Relaxed structures: Cd3Zn3Se5Te

In Cd3Zn3Se5Te, one Se atom in 15 (site 2 of 5) was replaced by Cl or I. All runs used one cell of 36 atoms, in which the atoms and the lattice relaxed.

Cd3Zn3Se5Te (P3m1), relaxed in GAM (VASP):
{"group": "P3m1", "cell": {"a": 4.348, "c": 21.455}, "sites": [["Cd", "1b", "1/3", "2/3", 0.5105], ["Cd", "1c", "2/3", "1/3", 0.3363], ["Cd", "1c", "2/3", "1/3", 0.991], ["Se", "1b", "1/3", "2/3", 0.0382], ["Se", "1b", "1/3", "2/3", 0.3835], ["Se", "1b", "1/3", "2/3", 0.7098], ["Se", "1c", "2/3", "1/3", 0.5569], ["Se", "1c", "2/3", "1/3", 0.8636], ["Te", "1c", "2/3", "1/3", 0.2009], ["Zn", "1b", "1/3", "2/3", 0.1561], ["Zn", "1b", "1/3", "2/3", 0.8274], ["Zn", "1c", "2/3", "1/3", 0.6743]]}

Cl substituting for Se (site 2 of 5) in Cd3Zn3Se5Te (P3m1), 1 in 15, relaxed in r2SCAN (our DFT code):
36
Lattice="6.3996 -3.7032 0.0087 -6.3923 -3.6906 -0.0173 -0.0424 -0.0245 -20.7789" pbc="T T T"
Cd -0.094 -4.988 -20.686
Cd -2.193 -1.276 -20.675
Cd 2.064 -1.267 -20.666
Cl -0.232 -5.067 -18.011
Se -4.248 -4.937 -17.998
Se 4.266 -4.92 -17.981
Zn 4.133 -2.547 -17.171
Zn -3.928 -2.66 -17.1
Zn -0.003 -2.078 -17.091
Se -2.143 -6.171 -14.755
Se -4.267 -2.472 -14.726
Se -0.01 -2.465 -14.718
Zn -0.027 -4.949 -14.076
Zn -4.261 -4.938 -14.019
Zn 4.258 -4.93 -14.002
Se -4.263 -4.934 -11.573
Se -0.004 -4.936 -11.614
Se 4.26 -4.935 -11.555
Cd -2.125 -6.161 -10.621
Cd 2.117 -6.167 -10.626
Cd -0.01 -2.484 -10.626
Se -4.282 -2.472 -7.984
Se -0.017 -2.479 -7.975
Se 4.248 -2.481 -7.954
Cd -0.011 -4.94 -7.024
Cd -2.149 -1.246 -7.022
Cd 2.111 -1.245 -7.014
Te -0.018 -4.944 -4.18
Te -2.154 -1.252 -4.174
Te 2.104 -1.246 -4.165
Zn 2.106 -6.177 -3.253
Zn -0.024 -2.488 -3.253
Zn 4.239 -2.486 -3.269
Se 2.101 -6.17 -0.776
Se -0.02 -2.496 -0.776
Se 4.223 -2.495 -0.797

Cl substituting for Se (site 2 of 5) in Cd3Zn3Se5Te (P3m1), 1 in 15, relaxed in PBEsol (our DFT code):
36
Lattice="6.343 -3.67 0.0054 -6.3362 -3.6582 -0.0108 -0.0264 -0.0153 -20.6074" pbc="T T T"
Cd -0.061 -4.924 -20.511
Cd -2.15 -1.249 -20.491
Cd 2.07 -1.244 -20.486
Cl -0.148 -4.975 -17.833
Se -4.207 -4.892 -17.844
Se 4.23 -4.873 -17.833
Zn -3.969 -2.592 -16.987
Zn 4.12 -2.511 -17.036
Zn -0.002 -2.147 -16.981
Se -2.114 -6.11 -14.624
Se -4.233 -2.444 -14.602
Se -0.005 -2.45 -14.596
Zn -4.221 -4.89 -13.916
Zn -0.016 -4.899 -13.946
Zn 4.225 -4.887 -13.905
Se -4.223 -4.887 -11.476
Se 0 -4.889 -11.498
Se 4.227 -4.889 -11.465
Cd -2.108 -6.106 -10.528
Cd 2.107 -6.112 -10.533
Cd -0.005 -2.453 -10.533
Se -0.011 -2.451 -7.904
Se 4.214 -2.456 -7.89
Se -4.237 -2.448 -7.91
Cd -0.006 -4.893 -6.965
Cd -2.124 -1.231 -6.956
Cd 2.099 -1.23 -6.95
Te -0.01 -4.895 -4.152
Te -2.128 -1.235 -4.14
Te 2.094 -1.231 -4.134
Zn 2.094 -6.117 -3.227
Zn -0.016 -2.462 -3.227
Zn 4.212 -2.457 -3.239
Se 2.095 -6.113 -0.768
Se -0.012 -2.463 -0.768
Se 4.198 -2.466 -0.784

Cl substituting for Se (site 2 of 5) in Cd3Zn3Se5Te (P3m1), 1 in 15, relaxed in GAM (VASP):
36
Lattice="6.6042 -3.8256 0.0133 -6.5933 -3.8066 -0.0266 -0.0649 -0.0375 -21.4537" pbc="T T T"
Cd -0.134 -5.171 -21.387
Cd -2.293 -1.338 -21.367
Cd 2.095 -1.325 -21.354
Cl -0.329 -5.284 -18.664
Se -4.401 -5.095 -18.596
Se 4.392 -5.098 -18.569
Zn 4.215 -2.66 -17.711
Zn -3.99 -2.792 -17.623
Zn -0.013 -2.068 -17.61
Se -2.216 -6.373 -15.25
Se -4.384 -2.559 -15.213
Se -0.008 -2.525 -15.2
Zn -0.037 -5.115 -14.538
Zn -4.389 -5.096 -14.427
Zn 4.396 -5.087 -14.4
Se -0.009 -5.099 -11.999
Se -4.394 -5.095 -11.928
Se 4.395 -5.092 -11.901
Cd 2.175 -6.364 -10.972
Cd -0.013 -2.575 -10.972
Cd -2.186 -6.356 -10.94
Se 2.176 -6.378 -8.235
Se -0.024 -2.567 -8.235
Se 4.38 -2.565 -8.189
Cd -0.012 -5.101 -7.257
Cd -2.225 -1.296 -7.271
Cd 2.166 -1.287 -7.258
Te -0.028 -5.11 -4.318
Te -2.232 -1.297 -4.321
Te 2.161 -1.293 -4.308
Zn 2.166 -6.384 -3.384
Zn -0.034 -2.573 -3.384
Zn 4.359 -2.577 -3.388
Se 2.157 -6.376 -0.811
Se -0.032 -2.585 -0.811
Se 4.342 -2.587 -0.829

I substituting for Se (site 2 of 5) in Cd3Zn3Se5Te (P3m1), 1 in 15, relaxed in r2SCAN (our DFT code):
{"group": "P31m", "cell": {"a": 7.408, "c": 20.897}, "sites": [["Cd", "1a", 0, 0, 0.0105], ["Cd", "1a", 0, 0, 0.3365], ["Cd", "2b", "1/3", "2/3", 0.3391], ["Cd", "2b", "1/3", "2/3", 0.9932], ["Cd", "3c", 0, 0.331, 0.51], ["I", "1a", 0, 0, 0.8649], ["Se", "1a", 0, 0, 0.5576], ["Se", "2b", "1/3", "2/3", 0.5543], ["Se", "2b", "1/3", "2/3", 0.8637], ["Se", "3c", 0, 0.3317, 0.3831], ["Se", "3c", 0, 0.3367, 0.7062], ["Se", "3c", 0, 0.3408, 0.0393], ["Te", "1a", 0, 0, 0.1998], ["Te", "2b", "1/3", "2/3", 0.2024], ["Zn", "1a", 0, 0, 0.6752], ["Zn", "2b", "1/3", "2/3", 0.6712], ["Zn", "3c", 0, 0.3365, 0.1582], ["Zn", "3c", 0, 0.3792, 0.8208]]}

I substituting for Se (site 2 of 5) in Cd3Zn3Se5Te (P3m1), 1 in 15, relaxed in PBEsol (our DFT code):
{"group": "P31m", "cell": {"a": 7.348, "c": 20.717}, "sites": [["Cd", "1a", 0, 0, 0.01], ["Cd", "1a", 0, 0, 0.3365], ["Cd", "2b", "1/3", "2/3", 0.339], ["Cd", "2b", "1/3", "2/3", 0.9932], ["Cd", "3c", 0, 0.3311, 0.5097], ["I", "1a", 0, 0, 0.8646], ["Se", "1a", 0, 0, 0.5572], ["Se", "2b", "1/3", "2/3", 0.5541], ["Se", "2b", "1/3", "2/3", 0.8641], ["Se", "3c", 0, 0.3317, 0.3829], ["Se", "3c", 0, 0.3361, 0.706], ["Se", "3c", 0, 0.3407, 0.0391], ["Te", "1a", 0, 0, 0.2001], ["Te", "2b", "1/3", "2/3", 0.2027], ["Zn", "1a", 0, 0, 0.6752], ["Zn", "2b", "1/3", "2/3", 0.6715], ["Zn", "3c", 0, 0.3363, 0.1583], ["Zn", "3c", 0, 0.3756, 0.8214]]}

I substituting for Se (site 2 of 5) in Cd3Zn3Se5Te (P3m1), 1 in 15, relaxed in GAM (VASP):
{"group": "P31m", "cell": {"a": 7.643, "c": 21.582}, "sites": [["Cd", "1a", 0, 0, 0.0082], ["Cd", "1a", 0, 0, 0.3369], ["Cd", "2b", "1/3", "2/3", 0.3392], ["Cd", "2b", "1/3", "2/3", 0.995], ["Cd", "3c", 0, 0.331, 0.5092], ["I", "1a", 0, 0, 0.8659], ["Se", "1a", 0, 0, 0.557], ["Se", "2b", "1/3", "2/3", 0.5534], ["Se", "2b", "1/3", "2/3", 0.8644], ["Se", "3c", 0, 0.3319, 0.3825], ["Se", "3c", 0, 0.3385, 0.0403], ["Se", "3c", 0, 0.339, 0.7066], ["Te", "1a", 0, 0, 0.2006], ["Te", "2b", "1/3", "2/3", 0.2027], ["Zn", "1a", 0, 0, 0.6742], ["Zn", "2b", "1/3", "2/3", 0.6695], ["Zn", "3c", 0, 0.3361, 0.1594], ["Zn", "3c", 0, 0.3869, 0.8201]]}
